Relaxed structures: TiSi2O6

In TiSi2O6, every Ti atom was replaced by Zr, Sn or Hf. Each began in the structure of TiSi2O6, and the atoms and the lattice relaxed within its symmetry.

ZrSi2O6 (C222), held on the lattice of TiSi2O6, relaxed in PBEsol (VASP):
{"group": "C222", "cell": {"a": 5.155, "b": 9.434, "c": 5.826}, "sites": [["O", "4g", 0, 0.2365, 0], ["O", "8l", 0.235, 0.3896, 0.6839], ["Si", "4k", 0.25, 0.25, 0.841], ["Zr", "2c", 0, 0.5, 0.5]]}
